Relaxed structures: InGa2AsSb2

One point defect at a time was put into InGa2AsSb2: As-on-Ga antisite (next to 4 Sb); Sb vacancy (next to 4 Ga); Sb interstitial. The perfect cell has 24 atoms. Its lattice was held, and the atoms relaxed.

A neutral As-on-Ga antisite (next to 4 Sb) in InGa2AsSb2 (P3m1), 24-atom cell, relaxed in PBEsol (VASP):
{"group": "P3m1", "cell": {"a": 8.645, "c": 10.567}, "sites": [["As", "1a", 0, 0, 0.3309], ["As", "1c", "2/3", "1/3", 0.764], ["As", "3d", 0.1661, 0.3323, 0.761], ["Ga", "1c", "2/3", "1/3", 0.9949], ["Ga", "3d", 0.0052, 0.5026, 0.3241], ["Ga", "3d", 0.1678, 0.3355, 0.9929], ["In", "1b", "1/3", "2/3", 0.6816], ["In", "3d", 0.3349, 0.1675, 0.6803], ["Sb", "1a", 0, 0, 0.0734], ["Sb", "1b", "1/3", "2/3", 0.4141], ["Sb", "3d", 0.3492, 0.1746, 0.4129], ["Sb", "3d", 0.5, 0, 0.0757]]}

A neutral Sb vacancy (next to 4 Ga) in InGa2AsSb2 (P3m1), 24-atom cell, relaxed in PBEsol (VASP):
{"group": "P3m1", "cell": {"a": 8.645, "c": 10.567}, "sites": [["As", "1a", 0, 0, 0.7531], ["As", "3d", 0.0041, 0.502, 0.7698], ["Ga", "1a", 0, 0, 0.9871], ["Ga", "1b", "1/3", "2/3", 0.2487], ["Ga", "3d", 0.3234, 0.1617, 0.3418], ["Ga", "3d", 0.5045, 0.0089, 0.0031], ["In", "1c", "2/3", "1/3", 0.6851], ["In", "3d", 0.1689, 0.3379, 0.6739], ["Sb", "1c", "2/3", "1/3", 0.4108], ["Sb", "3d", 0.1793, 0.3585, 0.4035], ["Sb", "3d", 0.3265, 0.1633, 0.0871]]}

A neutral Sb interstitial in InGa2AsSb2 (P3m1), 24-atom cell, relaxed in PBEsol (VASP):
25
Lattice="8.6446 0 0 -4.3223 7.4864 0 0 0 10.5665" pbc="T T T"
Ga 2.12 3.907 0.007
Sb 2.155 1.329 0.609
Sb 4.357 5.034 0.779
Sb -0.037 5.092 0.904
Sb 6.48 1.334 1.018
Ga 0.387 0.277 2.73
Sb 3.615 0.487 3.005
Ga 4.153 5.129 3.402
Ga 0.086 4.871 3.554
Ga 6.622 1.72 3.789
Sb 2.081 6.492 4.322
Sb 0.467 2.449 4.446
Sb -2.165 5.976 4.489
Sb 4.282 2.749 4.56
In 2.224 6.205 7.102
In -0.05 2.592 7.196
In -2.155 6.349 7.307
In 4.281 2.543 7.377
As 4.422 0.01 8.007
As -0.043 0.088 8.003
As -2.185 3.827 8.099
As 2.106 3.789 8.134
Ga 8.535 0.044 10.44
Ga 4.401 0.064 10.444
Ga -2.111 3.753 10.538
